Relaxed structures: MoW3Se7Te

In MoW3Se7Te, every Mo atom was replaced by V, Nb or Re. Each began in the structure of MoW3Se7Te, and the atoms and the lattice relaxed within its symmetry.

MoW3Se7Te (P3m1), relaxed in optB88-vdW (VASP):
{"group": "P3m1", "cell": {"a": 3.36, "c": 26.732}, "sites": [["Mo", "1c", "2/3", "1/3", 0.1319], ["Se", "1a", 0, 0, 0.1938], ["Se", "1a", 0, 0, 0.561], ["Se", "1a", 0, 0, 0.6865], ["Se", "1c", "2/3", "1/3", 0.3145], ["Se", "1c", "2/3", "1/3", 0.4399], ["Se", "1c", "2/3", "1/3", 0.8076], ["Se", "1c", "2/3", "1/3", 0.933], ["Te", "1a", 0, 0, 0.0605], ["W", "1a", 0, 0, 0.3772], ["W", "1a", 0, 0, 0.8703], ["W", "1c", "2/3", "1/3", 0.6238]]}

MoW3Se7Te (P3m1), relaxed in HSE06+D3(BJ) (our DFT code):
{"group": "P3m1", "cell": {"a": 3.259, "c": 25.298}, "sites": [["Mo", "1c", "2/3", "1/3", 0.1314], ["Se", "1a", 0, 0, 0.1958], ["Se", "1a", 0, 0, 0.5583], ["Se", "1a", 0, 0, 0.6895], ["Se", "1c", "2/3", "1/3", 0.3114], ["Se", "1c", "2/3", "1/3", 0.4426], ["Se", "1c", "2/3", "1/3", 0.8054], ["Se", "1c", "2/3", "1/3", 0.9366], ["Te", "1a", 0, 0, 0.0569], ["W", "1a", 0, 0, 0.377], ["W", "1a", 0, 0, 0.871], ["W", "1c", "2/3", "1/3", 0.624]]}

VW3Se7Te (P3m1), spin-polarized, relaxed in HSE06+D3(BJ) (our DFT code):
{"group": "P3m1", "cell": {"a": 3.266, "c": 25.198}, "sites": [["Se", "1a", 0, 0, 0.1934], ["Se", "1a", 0, 0, 0.558], ["Se", "1a", 0, 0, 0.6895], ["Se", "1c", "2/3", "1/3", 0.3101], ["Se", "1c", "2/3", "1/3", 0.4416], ["Se", "1c", "2/3", "1/3", 0.8059], ["Se", "1c", "2/3", "1/3", 0.9375], ["Te", "1a", 0, 0, 0.0599], ["V", "1c", "2/3", "1/3", 0.1328], ["W", "1a", 0, 0, 0.3759], ["W", "1a", 0, 0, 0.8717], ["W", "1c", "2/3", "1/3", 0.6238]]}

NbW3Se7Te (P3m1), relaxed in HSE06+D3(BJ) (our DFT code):
{"group": "P3m1", "cell": {"a": 3.29, "c": 25.289}, "sites": [["Nb", "1c", "2/3", "1/3", 0.1333], ["Se", "1a", 0, 0, 0.1996], ["Se", "1a", 0, 0, 0.5583], ["Se", "1a", 0, 0, 0.6887], ["Se", "1c", "2/3", "1/3", 0.3121], ["Se", "1c", "2/3", "1/3", 0.4424], ["Se", "1c", "2/3", "1/3", 0.8046], ["Se", "1c", "2/3", "1/3", 0.935], ["Te", "1a", 0, 0, 0.0556], ["W", "1a", 0, 0, 0.3772], ["W", "1a", 0, 0, 0.8698], ["W", "1c", "2/3", "1/3", 0.6235]]}

ReW3Se7Te (P3m1), unstable to distortion according to a learned potential, relaxed in rVV10 (our DFT code):
{"group": "P3m1", "cell": {"a": 3.36, "c": 26.786}, "sites": [["Re", "1c", "2/3", "1/3", 0.1345], ["Se", "1a", 0, 0, 0.1951], ["Se", "1a", 0, 0, 0.5603], ["Se", "1a", 0, 0, 0.6867], ["Se", "1c", "2/3", "1/3", 0.3145], ["Se", "1c", "2/3", "1/3", 0.441], ["Se", "1c", "2/3", "1/3", 0.806], ["Se", "1c", "2/3", "1/3", 0.9326], ["Te", "1a", 0, 0, 0.0589], ["W", "1a", 0, 0, 0.3777], ["W", "1a", 0, 0, 0.8693], ["W", "1c", "2/3", "1/3", 0.6235]]}

ReW3Se7Te (P3m1), unstable to distortion according to a learned potential, relaxed in optB88-vdW (VASP):
{"group": "P3m1", "cell": {"a": 3.34, "c": 26.858}, "sites": [["Re", "1c", "2/3", "1/3", 0.1341], ["Se", "1a", 0, 0, 0.1942], ["Se", "1a", 0, 0, 0.5609], ["Se", "1a", 0, 0, 0.6863], ["Se", "1c", "2/3", "1/3", 0.3148], ["Se", "1c", "2/3", "1/3", 0.4402], ["Se", "1c", "2/3", "1/3", 0.807], ["Se", "1c", "2/3", "1/3", 0.9325], ["Te", "1a", 0, 0, 0.0592], ["W", "1a", 0, 0, 0.3775], ["W", "1a", 0, 0, 0.8697], ["W", "1c", "2/3", "1/3", 0.6236]]}

ReW3Se7Te (P3m1), unstable to distortion according to a learned potential, relaxed in HSE06+D3(BJ) (our DFT code):
{"group": "P3m1", "cell": {"a": 3.232, "c": 25.479}, "sites": [["Re", "1c", "2/3", "1/3", 0.1339], ["Se", "1a", 0, 0, 0.1968], ["Se", "1a", 0, 0, 0.5583], ["Se", "1a", 0, 0, 0.6893], ["Se", "1c", "2/3", "1/3", 0.3123], ["Se", "1c", "2/3", "1/3", 0.4434], ["Se", "1c", "2/3", "1/3", 0.8041], ["Se", "1c", "2/3", "1/3", 0.9353], ["Te", "1a", 0, 0, 0.0554], ["W", "1a", 0, 0, 0.3779], ["W", "1a", 0, 0, 0.8697], ["W", "1c", "2/3", "1/3", 0.6238]]}
